Relaxed structures: Hf6NiSb2

The amount of Bi in Hf6NiSb2 was varied, by putting it in place of one Sb atom in cells of 27 and 18 atoms. In each cell the atoms and the lattice relaxed.

Hf6NiSb2 (P-62m), relaxed in PBEsol (VASP):
{"group": "P-62m", "cell": {"a": 7.622, "c": 3.573}, "sites": [["Hf", "3f", 0, 0.3979, 0], ["Hf", "3g", 0, 0.7596, 0.5], ["Ni", "1a", 0, 0, 0], ["Sb", "2d", "1/3", "2/3", 0.5]]}

Bi substituting for Sb in Hf6NiSb2 (P-62m), 16.7% Bi, relaxed in PBEsol (VASP):
{"group": "R3", "cell": {"a": 13.236, "c": 10.728}, "sites": [["Bi", "3a", 0, 0, 0.1665], ["Hf", "9b", 0.0782, 0.5864, 0.8339], ["Hf", "9b", 0.0798, 0.8268, 0.8332], ["Hf", "9b", 0.0802, 0.5862, 0.1663], ["Hf", "9b", 0.1996, 0.4635, 0.6641], ["Hf", "9b", 0.1997, 0.4636, 0.0025], ["Hf", "9b", 0.2006, 0.4658, 0.3333], ["Ni", "9b", 0.0003, 0.6669, 0.6667], ["Sb", "3a", 0, 0, 0.5], ["Sb", "3a", 0, 0, 0.8334], ["Sb", "9b", 0.001, 0.334, 0.8333]]}

Bi substituting for Sb in Hf6NiSb2 (P-62m), 16.7% Bi, relaxed in r2SCAN (VASP):
{"group": "R3", "cell": {"a": 13.308, "c": 10.845}, "sites": [["Bi", "3a", 0, 0, 0.1665], ["Hf", "9b", 0.0778, 0.5867, 0.834], ["Hf", "9b", 0.0794, 0.8261, 0.833], ["Hf", "9b", 0.0799, 0.5866, 0.1663], ["Hf", "9b", 0.1993, 0.4638, 0.6641], ["Hf", "9b", 0.1993, 0.4638, 0.0025], ["Hf", "9b", 0.2004, 0.4662, 0.3333], ["Ni", "9b", 0.0003, 0.6668, 0.6667], ["Sb", "3a", 0, 0, 0.4999], ["Sb", "3a", 0, 0, 0.8335], ["Sb", "9b", 0.001, 0.3339, 0.8333]]}

Bi substituting for Sb in Hf6NiSb2 (P-62m), 25% Bi, relaxed in PBEsol (VASP):
{"group": "P-6", "cell": {"a": 7.647, "c": 7.167}, "sites": [["Bi", "1b", 0, 0, 0.5], ["Hf", "3j", 0.4259, 0.0932, 0], ["Hf", "3k", 0.4299, 0.094, 0.5], ["Hf", "6l", 0.0646, 0.7277, 0.2466], ["Ni", "2i", "2/3", "1/3", 0.2493], ["Sb", "1a", 0, 0, 0], ["Sb", "1c", "1/3", "2/3", 0], ["Sb", "1d", "1/3", "2/3", 0.5]]}

Bi substituting for Sb in Hf6NiSb2 (P-62m), 25% Bi, relaxed in r2SCAN (VASP):
{"group": "P-6", "cell": {"a": 7.689, "c": 7.247}, "sites": [["Bi", "1a", 0, 0, 0], ["Hf", "3j", 0.4313, 0.336, 0], ["Hf", "3k", 0.4271, 0.3326, 0.5], ["Hf", "6l", 0.0653, 0.337, 0.2536], ["Ni", "2i", "2/3", "1/3", 0.2507], ["Sb", "1b", 0, 0, 0.5], ["Sb", "1c", "1/3", "2/3", 0], ["Sb", "1d", "1/3", "2/3", 0.5]]}
